Computed properties of IrRh2Fe3Pt2 (Fmmm)

IrRh2Fe3Pt2 was built from IrRh2Ni5 (I4/mmm) by replacing 40% of the Ni by Co in an ordered pattern, then replacing Ni by Fe, then replacing Co by Pt.

How was it computed?
PBEsol: plane-wave DFT (VASP), gave the structure
MACE-MPA-0: machine-learned potential, relaxed for itself
r2SCAN: meta-GGA DFT (VASP), at the PBEsol geometry

Computing times, on virtual CPUs of a shared Intel Xeon server
Method | k-points | One run
PBEsol (VASP) | 10×10×10 | not given
r2SCAN (VASP) | 10×10×10 | not given
MGGAC (VASP) | 10×10×10 | not given
MACE-MPA-0 | n/a | under 1 s on 1 CPU
PBEsol+DMFT (w2dynamics) | 8×8×8 | 16 min on 8 CPUs
One run is the wall time to compute the 8-atom cell from scratch, at fixed geometry with those k-points, plus any analysis of its bands, orbitals and charges, which differs between methods. DMFT's k-points and times are for primitive cells, which can have fewer atoms, and one run covers its bands and all the iterations of its loop.

A machine-learned potential finds that this structure, once disturbed, distorts and gains at least 7 meV per atom. The density of states is a broadened average over interpolated bands, and can be 20% or more from the value at the Fermi level itself. Bulk IrRh2Fe3Pt2 was computed with parallel spins. At its relaxed geometry under PBEsol, one antiparallel start ends within 15 meV per magnetic atom, so the true order is left open.

Where are the atoms?
The crystal is orthorhombic (Fmmm). Its primitive cell in POSCAR format:
IrRh2Fe3Pt2
1.0
-2.6682 2.6682 3.7857
2.6682 -2.6682 3.7857
2.6497 2.6497 -3.7857
Fe Pt Rh Ir
3 2 2 1
Direct
0 0 0
0.5 0 0
0 0.5 0
0.5 0.5 0.5
0 0 0.5
0.5 0 0.5
0 0.5 0.5
0.5 0.5 0

What does the calculation predict?
Property | Method and value
Formation energy (eV/atom) | PBEsol gives −0.097, MACE-MPA-0 gives −0.119
Spin moment per atom (μB) | PBEsol gives 1.29, r2SCAN gives 1.40
Volume per atom (Å³) | PBEsol gives 13.38, MACE-MPA-0 gives 14.12
Bulk modulus (GPa) | MACE-MPA-0 gives 229
Density of states at E_F (states/eV per atom) | PBEsol gives 0.85, r2SCAN gives 0.51

It has no band gap in PBEsol, and the states at the Fermi level are mainly Fe d and Rh d. Dynamical mean-field theory (PBEsol+DMFT in w2dynamics; U = 6.6 eV and J = 0.82 eV on Fe d; U = 4.5 eV and J = 0.67 eV on Rh d) describes the paramagnet at 600 K. Such results depend on U and J. The paramagnet is a bad metal, in which d electrons of Fe scatter too strongly to form quasiparticles, so it has no mass enhancement. It has unscreened d moments of up to 2.6 μB.

What is known of its stability?
At 0 K, MACE-MPA-0 finds no imaginary vibration in a supercell of 64 atoms.